Relaxed structures: FeNi14Si

One point defect at a time was put into FeNi14Si: Ni vacancy (site 3 of 5); Ni vacancy (site 5 of 5); C interstitial. The perfect cell has 32 atoms. Its lattice was held, and the atoms relaxed.

FeNi14Si (P4/mmm), spin-polarized, relaxed in r2SCAN:
{"group": "P4/mmm", "cell": {"a": 4.939, "c": 6.936}, "sites": [["Fe", "1a", 0, 0, 0], ["Ni", "1b", 0, 0, 0.5], ["Ni", "1d", 0.5, 0.5, 0.5], ["Ni", "2e", 0, 0.5, 0.5], ["Ni", "2f", 0, 0.5, 0], ["Ni", "8r", 0.2516, 0.2516, 0.2494], ["Si", "1c", 0.5, 0.5, 0]]}

FeNi14Si (P4/mmm), spin-polarized, relaxed in PBEsol:
{"group": "P4/mmm", "cell": {"a": 4.913, "c": 6.905}, "sites": [["Fe", "1a", 0, 0, 0], ["Ni", "1b", 0, 0, 0.5], ["Ni", "1d", 0.5, 0.5, 0.5], ["Ni", "2e", 0, 0.5, 0.5], ["Ni", "2f", 0, 0.5, 0], ["Ni", "8r", 0.251, 0.251, 0.2486], ["Si", "1c", 0.5, 0.5, 0]]}

A neutral Ni vacancy (site 3 of 5) in FeNi14Si (P4/mmm), 32-atom cell, spin-polarized, relaxed in r2SCAN:
{"group": "Fmmm", "cell": {"a": 9.877, "b": 9.877, "c": 13.871}, "sites": [["Fe", "8d", 0.25, 0, 0.25], ["Ni", "4b", 0, 0, 0.5], ["Ni", "8e", 0.25, 0.25, 0], ["Ni", "8f", 0.25, 0.25, 0.25], ["Ni", "8g", 0.2471, 0, 0], ["Ni", "8h", 0, 0.2476, 0], ["Ni", "8i", 0, 0, 0.2496], ["Ni", "32p", 0.124, 0.1254, 0.1242], ["Ni", "32p", 0.1249, 0.1268, 0.3747], ["Si", "8c", 0, 0.25, 0.25]]}

A neutral Ni vacancy (site 3 of 5) in FeNi14Si (P4/mmm), 32-atom cell, spin-polarized, relaxed in PBEsol:
{"group": "Fmmm", "cell": {"a": 9.826, "b": 9.826, "c": 13.811}, "sites": [["Fe", "8d", 0.25, 0, 0.25], ["Ni", "4b", 0, 0, 0.5], ["Ni", "8e", 0.25, 0.25, 0], ["Ni", "8f", 0.25, 0.25, 0.25], ["Ni", "8g", 0.2478, 0, 0], ["Ni", "8h", 0, 0.2478, 0], ["Ni", "8i", 0, 0, 0.2495], ["Ni", "32p", 0.1235, 0.1243, 0.1242], ["Ni", "32p", 0.1249, 0.1261, 0.3744], ["Si", "8c", 0, 0.25, 0.25]]}

A neutral Ni vacancy (site 5 of 5) in FeNi14Si (P4/mmm), 32-atom cell, spin-polarized, relaxed in r2SCAN:
31
Lattice="-4.9386 4.9386 0 -4.9386 -4.9386 0 4.9386 0 6.9356" pbc="T T T"
Ni -4.912 -2.485 0.02
Si -2.482 -2.482 0.023
Ni -7.424 0.027 0.02
Ni -2.461 -0.002 0
Ni -4.94 2.478 0
Fe -4.914 -4.914 0.059
Ni -3.686 -1.272 1.728
Ni -6.176 -1.238 1.727
Ni -1.245 -1.245 1.742
Ni -3.701 1.238 1.728
Ni -6.211 1.253 1.728
Ni -1.242 1.25 1.74
Ni -3.688 3.696 1.74
Ni -4.935 -2.477 3.45
Ni -2.499 -2.499 3.444
Ni -7.415 0.003 3.45
Ni 0.025 0.025 3.43
Ni -0.009 -2.465 3.47
Ni -4.939 0 3.461
Ni -2.465 -0.009 3.47
Ni -2.469 2.47 3.47
Ni -1.241 -3.696 5.212
Ni -3.696 -1.241 5.212
Ni -1.244 -1.244 5.198
Ni 1.24 -1.241 5.203
Ni -3.702 1.237 5.202
Ni -1.241 1.24 5.203
Ni 1.241 1.241 5.194
Ni -1.238 3.7 5.203
Si -2.461 -2.461 6.916
Fe -0.004 -0.004 6.931

A neutral Ni vacancy (site 5 of 5) in FeNi14Si (P4/mmm), 32-atom cell, spin-polarized, relaxed in PBEsol:
31
Lattice="-4.913 4.913 0 -4.913 -4.913 0 4.913 0 6.9055" pbc="T T T"
Fe -4.894 -4.894 0.042
Ni -4.881 -2.477 0.024
Si -2.469 -2.469 0.017
Ni -7.39 0.032 0.024
Fe -4.917 -0.004 0.002
Ni -2.452 -0.004 0.002
Ni -4.917 2.461 0.002
Ni -3.671 -1.269 1.717
Ni -6.145 -1.232 1.707
Ni -1.233 -1.233 1.728
Ni -6.182 1.242 1.717
Ni -3.682 1.231 1.714
Ni -1.22 1.235 1.725
Ni -3.678 3.693 1.725
Ni -2.466 -4.905 3.435
Ni -4.905 -2.466 3.435
Ni -2.48 -2.48 3.432
Ni -0.008 -2.453 3.449
Ni -4.915 -0.002 3.441
Ni -2.453 -0.008 3.449
Ni 0.021 0.021 3.423
Ni -2.454 2.459 3.452
Ni -1.231 -3.679 5.192
Ni -3.679 -1.231 5.192
Ni -1.234 -1.234 5.186
Ni 1.229 -1.232 5.186
Ni -3.683 1.23 5.188
Ni -1.232 1.229 5.186
Ni 1.232 1.232 5.179
Ni -1.228 3.685 5.188
Si -2.45 -2.45 6.896

A neutral C interstitial in FeNi14Si (P4/mmm), 32-atom cell, spin-polarized, relaxed in r2SCAN:
{"group": "Imm2", "cell": {"a": 6.984, "b": 13.871, "c": 6.984}, "sites": [["C", "2a", 0, 0, 0.249], ["Fe", "4d", 0, 0.25, 0.9981], ["Ni", "2a", 0, 0, 0.511], ["Ni", "2a", 0, 0, 0.9886], ["Ni", "2b", 0, 0.5, 0.0043], ["Ni", "2b", 0, 0.5, 0.495], ["Ni", "4c", 0.2374, 0.5, 0.7494], ["Ni", "4c", 0.2471, 0.5, 0.2502], ["Ni", "4d", 0, 0.1271, 0.748], ["Ni", "4d", 0, 0.1324, 0.2539], ["Ni", "4d", 0, 0.3729, 0.2517], ["Ni", "4d", 0, 0.3734, 0.7478], ["Ni", "8e", 0.2441, 0.3724, 0.4972], ["Ni", "8e", 0.2471, 0.3731, 0.0031], ["Ni", "8e", 0.2482, 0.2499, 0.7496], ["Si", "4d", 0, 0.2497, 0.5021]]}

A neutral C interstitial in FeNi14Si (P4/mmm), 32-atom cell, spin-polarized, relaxed in PBEsol:
{"group": "Imm2", "cell": {"a": 6.948, "b": 13.811, "c": 6.948}, "sites": [["C", "2a", 0, 0, 0.2499], ["Fe", "4d", 0, 0.2503, 0.998], ["Ni", "2a", 0, 0, 0.5121], ["Ni", "2a", 0, 0, 0.988], ["Ni", "2b", 0, 0.5, 0.0036], ["Ni", "2b", 0, 0.5, 0.4958], ["Ni", "4c", 0.2375, 0.5, 0.7493], ["Ni", "4c", 0.2469, 0.5, 0.2502], ["Ni", "4d", 0, 0.1274, 0.7489], ["Ni", "4d", 0, 0.1323, 0.2523], ["Ni", "4d", 0, 0.373, 0.7486], ["Ni", "4d", 0, 0.373, 0.2508], ["Ni", "8e", 0.2453, 0.3723, 0.4971], ["Ni", "8e", 0.2473, 0.3728, 0.003], ["Ni", "8e", 0.2486, 0.2499, 0.7498], ["Si", "4d", 0, 0.2502, 0.5024]]}
